Computed properties of Nb3W7 (C2/m)

This crystal was built from Nb3Mo7 (C2/m) by replacing Mo by W.

r2SCAN: meta-GGA DFT (VASP), gave the structure
PET-MAD-S 1.6: machine-learned potential, relaxed for itself

Computing times, on virtual CPUs of a shared Intel Xeon server
Method | k-points | One run
r2SCAN (VASP) | 8×8×6 | not given
r2SCAN (GPAW) | 8×8×6 | 11 min on 8 CPUs
TM (VASP) | 8×8×6 | not given
PET-MAD-S 1.6 | n/a | under 1 s on 1 CPU
One run is the wall time to compute the 10-atom cell from scratch, at fixed geometry with those k-points, plus any analysis of its bands, orbitals and charges, which differs between methods.

The density of states is a broadened average over interpolated bands, and can be 20% or more from the value at the Fermi level itself.

The crystal is monoclinic (C2/m). Its primitive cell in JSON:
{"lattice_angstrom": [[6.797, -2.2673, 0.0044], [6.797, 2.2673, 0.0044], [-1.5137, 0.0, 5.3403]], "species": ["Nb", "Nb", "Nb", "W", "W", "W", "W", "W", "W", "W"], "fractional": [[0.0, 0.0, 0.0], [0.1994, 0.1994, 0.7991], [0.8006, 0.8006, 0.2009], [0.0, 0.0, 0.5], [0.1998, 0.1998, 0.3024], [0.8002, 0.8002, 0.6976], [0.3999, 0.3999, 0.6003], [0.6001, 0.6001, 0.3997], [0.4012, 0.4012, 0.1019], [0.5988, 0.5988, 0.8981]]}

Formation energy (eV/atom): r2SCAN gives −0.059, PET-MAD-S 1.6 gives −0.033
Volume per atom (Å³): r2SCAN gives 16.46, PET-MAD-S 1.6 gives 16.55
Bulk modulus (GPa): PET-MAD-S 1.6 gives 194
Density of states at E_F (states/eV per atom): r2SCAN gives 0.42

It has no band gap in r2SCAN, and the states at the Fermi level are mainly W d and Nb d.

At 0 K, PET-MAD-S 1.6 finds no imaginary vibration in a supercell of 80 atoms.